Relaxed structures: Ir

In pure Ir, a fraction x of the Ir atoms was replaced by Ni. Every composition used one cell of 4 atoms, and the atoms and the lattice relaxed.

NiIr3 (Pm-3m), spin-polarized, relaxed in PBE (VASP):
{"group": "Pm-3m", "cell": {"a": 3.809}, "sites": [["Ir", "3c", 0, 0.5, 0.5], ["Ni", "1a", 0, 0, 0]]}

NiIr (P4/mmm), relaxed in PBE (VASP):
{"group": "P4/mmm", "cell": {"a": 2.667, "c": 3.587}, "sites": [["Ir", "1d", 0.5, 0.5, 0.5], ["Ni", "1a", 0, 0, 0]]}

Ni3Ir (Pm-3m), relaxed in PBE (VASP):
{"group": "Pm-3m", "cell": {"a": 3.615}, "sites": [["Ir", "1b", 0.5, 0.5, 0.5], ["Ni", "3d", 0, 0, 0.5]]}
